Monoclinic Mn2Pd3Ni from first principles

Mn2Pd3Ni was built from Fe2Pd3Ni (C2/m) by replacing Fe by Mn.

We optimised the atoms and lattice with plane-wave PBEsol in GPAW, keeping the symmetry. We then ran r2SCAN (VASP) on the result. For comparison we relaxed it with the machine-learned potential MACE-MPA-0.

Computing times, on virtual CPUs of a shared Intel Xeon server
Method | k-points | One run
PBEsol (GPAW) | 11×11×7 | 6.8 min on 8 CPUs
r2SCAN (VASP) | 11×11×7 | not given
MACE-MPA-0 | n/a | under 1 s on 1 CPU
PBEsol+DMFT (w2dynamics) | 10×10×6 | not given
One run is the wall time to compute the 6-atom cell from scratch, at fixed geometry with those k-points, plus any analysis of its bands, orbitals and charges, which differs between methods. DMFT's k-points and times are for primitive cells, which can have fewer atoms, and one run covers its bands and all the iterations of its loop.

The formation energy's elemental references include antiferromagnetic fcc Mn. The density of states is a broadened average over interpolated bands, and can be 20% or more from the value at the Fermi level itself. The spins were started parallel, and another order may lie lower.

Monoclinic, C2/m (No. 12), with a = 8.256 Å, b = 3.883 Å, c = 5.291 Å, β = 104.7°
Mn 4i (0.654, 0, 0.312)
Ni 2a (0, 0, 0)
Pd 2c (0, 0, 1/2), 4i (0.326, 0, 0.173)

Formation energy (eV/atom): PBEsol gives −0.089, MACE-MPA-0 gives −0.188
Spin moment per atom (μB): PBEsol gives 1.51, r2SCAN gives 1.61
Volume per atom (Å³): PBEsol gives 13.67, MACE-MPA-0 gives 14.60
Bulk modulus (GPa): MACE-MPA-0 gives 135
Density of states at E_F (states/eV per atom): PBEsol gives 0.76, r2SCAN gives 0.54

It has no band gap in PBEsol, and the states at the Fermi level are mainly Pd d, Ni d and Mn d. Dynamical mean-field theory (PBEsol+DMFT in w2dynamics; U = 6 eV and J = 0.76 eV on Mn d; U = 8.5 eV and J = 0.93 eV on Ni d; U = 5.1 eV and J = 0.7 eV on Pd d) describes the paramagnet at 600 K. Such results depend on U and J. The paramagnet is a bad metal, in which d electrons of Mn scatter too strongly to form quasiparticles, so it has no mass enhancement. It has unscreened d moments of up to 3.9 μB.

At 0 K, MACE-MPA-0 finds no imaginary vibration in a supercell of 48 atoms.